Relaxed structures: PtTiNb2S8

One point defect at a time was put into PtTiNb2S8: Pt-on-S antisite (site 5 of 8); Nb vacancy (site 1 of 2). The perfect cell has 36 atoms. Its lattice was held, and the atoms relaxed.

A neutral Pt-on-S antisite (site 5 of 8) in PtTiNb2S8 (P3m1), 36-atom cell, relaxed in r2SCAN+D3(BJ):
{"group": "P31m", "cell": {"a": 5.933, "c": 22.782}, "sites": [["Nb", "3c", 0, 0.6491, 0.7453], ["Nb", "3c", 0, 0.6673, 0.0028], ["Pt", "1a", 0, 0, 0.6757], ["Pt", "3c", 0, 0.6667, 0.253], ["S", "1a", 0, 0, 0.1961], ["S", "1a", 0, 0, 0.4382], ["S", "1a", 0, 0, 0.9366], ["S", "2b", "1/3", "2/3", 0.1961], ["S", "2b", "1/3", "2/3", 0.4383], ["S", "2b", "1/3", "2/3", 0.6786], ["S", "2b", "1/3", "2/3", 0.9368], ["S", "3c", 0, 0.3281, 0.8108], ["S", "3c", 0, 0.3295, 0.5615], ["S", "3c", 0, 0.3334, 0.31], ["S", "3c", 0, 0.3335, 0.0687], ["Ti", "3c", 0, 0.6664, 0.4992]]}

A neutral Pt-on-S antisite (site 5 of 8) in PtTiNb2S8 (P3m1), 36-atom cell, relaxed in rVV10:
{"group": "P31m", "cell": {"a": 6.017, "c": 22.836}, "sites": [["Nb", "3c", 0, 0.3326, 0.9961], ["Nb", "3c", 0, 0.3557, 0.2535], ["Pt", "1a", 0, 0, 0.3225], ["Pt", "3c", 0, 0.3333, 0.7473], ["S", "1a", 0, 0, 0.0629], ["S", "1a", 0, 0, 0.5643], ["S", "1a", 0, 0, 0.8054], ["S", "2b", "1/3", "2/3", 0.0628], ["S", "2b", "1/3", "2/3", 0.3216], ["S", "2b", "1/3", "2/3", 0.5641], ["S", "2b", "1/3", "2/3", 0.8053], ["S", "3c", 0, 0.6665, 0.9295], ["S", "3c", 0, 0.6666, 0.6892], ["S", "3c", 0, 0.6699, 0.4401], ["S", "3c", 0, 0.6736, 0.1875], ["Ti", "3c", 0, 0.3335, 0.5028]]}

A neutral Nb vacancy (site 1 of 2) in PtTiNb2S8 (P3m1), 36-atom cell, relaxed in r2SCAN+D3(BJ):
{"group": "P31m", "cell": {"a": 5.933, "c": 22.782}, "sites": [["Nb", "1a", 0, 0, 0.7559], ["Nb", "2b", "1/3", "2/3", 0.0064], ["Nb", "2b", "1/3", "2/3", 0.7556], ["Pt", "1a", 0, 0, 0.242], ["Pt", "2b", "1/3", "2/3", 0.2421], ["S", "3c", 0, 0.333, 0.6896], ["S", "3c", 0, 0.3333, 0.4341], ["S", "3c", 0, 0.3338, 0.1853], ["S", "3c", 0, 0.3353, 0.9446], ["S", "3c", 0, 0.6641, 0.0688], ["S", "3c", 0, 0.6657, 0.8218], ["S", "3c", 0, 0.6666, 0.2995], ["S", "3c", 0, 0.6667, 0.5571], ["Ti", "1a", 0, 0, 0.4954], ["Ti", "2b", "1/3", "2/3", 0.4954]]}

A neutral Nb vacancy (site 1 of 2) in PtTiNb2S8 (P3m1), 36-atom cell, relaxed in rVV10:
{"group": "P31m", "cell": {"a": 6.017, "c": 22.836}, "sites": [["Nb", "1a", 0, 0, 0.2451], ["Nb", "2b", "1/3", "2/3", 0.2454], ["Nb", "2b", "1/3", "2/3", 0.9935], ["Pt", "1a", 0, 0, 0.757], ["Pt", "2b", "1/3", "2/3", 0.7568], ["S", "3c", 0, 0.3333, 0.6982], ["S", "3c", 0, 0.3333, 0.4429], ["S", "3c", 0, 0.3343, 0.1785], ["S", "3c", 0, 0.3359, 0.9302], ["S", "3c", 0, 0.666, 0.8148], ["S", "3c", 0, 0.6664, 0.0552], ["S", "3c", 0, 0.6666, 0.5669], ["S", "3c", 0, 0.667, 0.312], ["Ti", "1a", 0, 0, 0.5051], ["Ti", "2b", "1/3", "2/3", 0.5051]]}
